Crystal record: Mn2NiSi (I4/mmm)

This crystal was modelled from Mn2FeSi (I4/mmm) by replacing Fe by Ni.

Method
The geometry is from PBEsol (VASP, 500 eV cutoff) under symmetry constraints. Values from LDA (our DFT code) follow a separate relaxation.

Computing times, on virtual CPUs of a shared AMD EPYC server
Method | k-points | One run
PBEsol (VASP) | 10×10×10 | not given
LDA (our DFT code) | 10×10×10 | 49 s on 1 CPU
MGGAC (VASP) | 10×10×10 | not given
PBEsol+DMFT (w2dynamics) | 12×12×12 | not given
One run is the wall time to compute the 8-atom cell from scratch, at fixed geometry with those k-points, plus any analysis of its bands, orbitals and charges, which differs between methods. DMFT's k-points and times are for primitive cells, which can have fewer atoms, and one run covers its bands and all the iterations of its loop.

The formation energy's elemental references include antiferromagnetic fcc Mn. The anisotropy is the energy with the spins across an axis, as a mean over such directions, less that with them along it. Here that axis is the crystal's main axis of symmetry. It is the spin-orbit part alone, with no dipolar or shape energy, for a perfectly ordered crystal at 0 K, from the magnetic force theorem on a finer k-mesh than the one listed (in the first method, 17×17×17). In tests on 17 metals, PBEsol gave the measured sign for 16, but came within a factor of two for only 10. Bulk Mn2NiSi was computed with parallel spins. At its relaxed geometry under PBEsol, one antiparallel start ends about 75 meV per magnetic atom higher, and no other order was tried.

Structure
{"space_group": "I4/mmm (No. 139)", "abc_angstrom": [3.975, 3.975, 11.018], "angles": [90, 90, 90], "sites": [["Si", "4e", 0, 0, 0.3724], ["Mn", "4c", 0, 0.5, 0], ["Mn", "4e", 0, 0, 0.1218], ["Ni", "4d", 0, 0.5, 0.25]]}

Properties
Property | PBEsol | LDA
Formation energy (eV/atom) | −0.361 | −0.313
Spin moment per atom (μB) | 0.77 | 0.75
Volume per atom (Å³) | 10.88 | 10.54
Magnetocrystalline anisotropy (positive for an easy axis), in meV/atom | −0.018 | −0.024

It has no band gap in PBEsol, and the states at the Fermi level are mainly Mn d. r2SCAN in our DFT code has no result, as it relaxes the crystal to another structure. The hybrid HISS in our DFT code has no result, as its electronic state failed the program's own checks. Dynamical mean-field theory (PBEsol+DMFT in w2dynamics; U = 6 eV and J = 0.76 eV on Mn d; U = 8.5 eV and J = 0.93 eV on Ni d) describes the paramagnet at 600 K. Such results depend on U and J. The paramagnet is a bad metal, in which d electrons of Mn scatter too strongly to form quasiparticles, so it has no mass enhancement. It has unscreened d moments of up to 2.8 μB.

Stability
At 0 K, PBEsol in our DFT code finds no imaginary vibration at the zone centre.